Crystal record: LuFeSi (P-62m)

This crystal was modelled from ScFeSi (Pnma) by replacing Sc by Lu, then relaxing it anew from a structure of space group P-62m.

PBEsol: plane-wave DFT (our DFT code), gave the structure
r2SCAN+SOC: meta-GGA DFT (VASP), at the PBEsol geometry
PET-OMat-S: machine-learned potential, relaxed for itself

Computing times, on virtual CPUs of a shared AMD EPYC server
Method | k-points | One run
PBEsol (our DFT code) | 6×6×9 | 84 s on 1 CPU
r2SCAN+SOC (VASP) | 6×6×9 | not given
r2SCAN (our DFT code) | 6×6×9 | 86 s on 1 CPU
HSE06 (our DFT code) | 6×6×9 | 92 s on 16 CPUs
PET-OMat-S | n/a | under 1 s on 1 CPU
One run is the wall time to compute the 9-atom cell from scratch, at fixed geometry with those k-points, plus any analysis of its bands, orbitals and charges, which differs between methods.

Bulk LuFeSi (P-62m) was computed with parallel spins. At its relaxed geometry under PBEsol, the lower of two antiparallel starts ends within 15 meV per magnetic atom, so the true order is left open.

Method | Formation energy (eV/atom) | Spin moment per atom (μB) | Volume per atom (Å³) | Bulk modulus (GPa)
PBEsol | −0.574 | 0.53 | 15.83 | 104
r2SCAN+SOC | n/a | 0.84 | n/a | n/a
PET-OMat-S | −0.542 | n/a | 16.68 | 113

It has no band gap in PBEsol, and the states at the Fermi level are mainly Fe d. mBEEF in the program VASP has no result, as its relaxation didn't settle in 14 steps.

At 0 K, PBEsol finds no imaginary vibration at the zone centre. In PBEsol another structure, of space group P4/nmm, lies 133 meV/atom lower.

data_LuFeSi
_symmetry_space_group_name_H-M 'P-62m'
_symmetry_Int_Tables_number 189
_cell_length_a 6.447
_cell_length_b 6.447
_cell_length_c 3.959
_cell_angle_alpha 90
_cell_angle_beta 90
_cell_angle_gamma 120
loop_
_atom_site_label
_atom_site_fract_x
_atom_site_fract_y
_atom_site_fract_z
Si1 0 0 0
Si2 0.3333 0.6667 0.5
Lu1 0 0.4244 0
Fe1 0 0.7786 0.5